Relaxed structures: GeO2

In GeO2, a fraction x of the Ge atoms was replaced by Si. Every composition used one cell of 12 atoms with 4 of these sites, and the atoms and the lattice relaxed.

GeO2 (Ama2), relaxed in LDA (SIESTA):
{"group": "Ama2", "cell": {"a": 8.477, "b": 8.721, "c": 4.937}, "sites": [["Ge", "8c", 0.0647, 0.1639, 0], ["O", "4a", 0, 0, 0.1788], ["O", "4b", 0.25, 0.1484, 0.8412], ["O", "8c", 0.0746, 0.3133, 0.2383]]}

SiGe3O8 (P1), relaxed in HSE06 (our DFT code) (doubtful: two programs disagree under PBEsol):
12
Lattice="8.5571 -0.0361 -0.0007 -0.019 4.5043 2.5518 0.0186 -4.4987 2.542" pbc="T T T"
O 8.171 -1.913 1.289
O 4.781 -1.804 1.288
O 3.726 1.763 1.292
O 0.468 1.943 1.396
Ge 4.822 -3.042 2.505
Ge 3.688 3.003 2.506
Ge 8.066 -3.052 2.588
Si 0.538 3.028 2.591
O 2.069 3.106 3.115
O 6.428 -3.137 3.156
O 4.258 -0.016 4.311
O 0.048 -0.045 4.555

SiGeO4 (Cc), relaxed in HSE06 (our DFT code) (doubtful: two programs disagree under PBEsol):
{"group": "Cc", "cell": {"a": 5.054, "b": 8.943, "c": 8.466, "beta": 90.1}, "sites": [["Ge", "4a", 0.4998, 0.3356, 0.0629], ["O", "4a", 0.1201, 0.0061, 0.9973], ["O", "4a", 0.2313, 0.2881, 0.9464], ["O", "4a", 0.2517, 0.2947, 0.5494], ["O", "4a", 0.3944, 0.3452, 0.2569], ["Si", "4a", 0.4995, 0.336, 0.4371]]}

SiGeO4 (Cc), relaxed in PBEsol (our DFT code) (doubtful: two programs disagree under PBEsol):
{"group": "Cc", "cell": {"a": 5.008, "b": 8.882, "c": 8.426, "beta": 90.08}, "sites": [["Ge", "4a", 0.4999, 0.3354, 0.0631], ["O", "4a", 0.1336, 0.0058, 0.9968], ["O", "4a", 0.2304, 0.2921, 0.9405], ["O", "4a", 0.2515, 0.2999, 0.5554], ["O", "4a", 0.3817, 0.3469, 0.2572], ["Si", "4a", 0.4995, 0.3367, 0.437]]}

SiGeO4 (Cc), relaxed in LDA (SIESTA):
{"group": "Cc", "cell": {"a": 4.794, "b": 8.616, "c": 8.239, "beta": 90.0}, "sites": [["Ge", "4a", 0.0005, 0.1652, 0.9358], ["O", "4a", 0.1652, 0.0041, 0.5054], ["O", "4a", 0.2254, 0.3006, 0.5704], ["O", "4a", 0.25, 0.313, 0.9327], ["O", "4a", 0.3558, 0.3544, 0.242], ["Si", "4a", 0.4999, 0.34, 0.0638]]}

Si3GeO8 (P1), relaxed in HSE06 (our DFT code) (doubtful: two programs disagree under PBEsol):
12
Lattice="8.4029 0.0492 0.006 0.0274 4.4474 2.52 -0.0239 -4.4507 2.5258" pbc="T T T"
O 0.401 1.814 1.195
O 4.529 -1.965 1.346
O 7.914 -1.815 1.307
O 3.927 2.01 1.344
Si 7.827 -2.935 2.467
Ge 0.53 2.984 2.462
Si 4.73 -2.962 2.592
Si 3.725 3.005 2.592
O 6.297 -3.017 2.966
O 2.166 3.058 3.003
O 8.363 0.104 4.368
O 4.229 0.019 4.705

SiO2 (Ama2), relaxed in LDA (SIESTA):
{"group": "Ama2", "cell": {"a": 8.061, "b": 8.515, "c": 4.702}, "sites": [["O", "4a", 0, 0, 0.1453], ["O", "4b", 0.25, 0.1466, 0.8758], ["O", "8c", 0.0604, 0.2991, 0.238], ["Si", "8c", 0.0634, 0.1621, 0.9998]]}
